Relaxed structures: CoAl3

In CoAl3, every Co atom was replaced by Cu or Ag. Each began in the structure of CoAl3, and the atoms and the lattice relaxed within its symmetry.

CuAl3 (P4/mmm), relaxed in PBE (VASP):
{"group": "P4/mmm", "cell": {"a": 2.798, "c": 7.702}, "sites": [["Al", "1b", 0, 0, 0.5], ["Al", "2h", 0.5, 0.5, 0.2245], ["Cu", "1a", 0, 0, 0]]}

AgAl3 (P4/mmm), relaxed in PBE (VASP):
{"group": "P4/mmm", "cell": {"a": 2.878, "c": 8.099}, "sites": [["Ag", "1a", 0, 0, 0], ["Al", "1b", 0, 0, 0.5], ["Al", "2h", 0.5, 0.5, 0.2473]]}

AgAl3 (P4/mmm), held on the lattice of CoAl3, relaxed in PBE (VASP):
{"group": "P4/mmm", "cell": {"a": 2.751, "c": 7.507}, "sites": [["Ag", "1a", 0, 0, 0], ["Al", "1b", 0, 0, 0.5], ["Al", "2h", 0.5, 0.5, 0.2499]]}
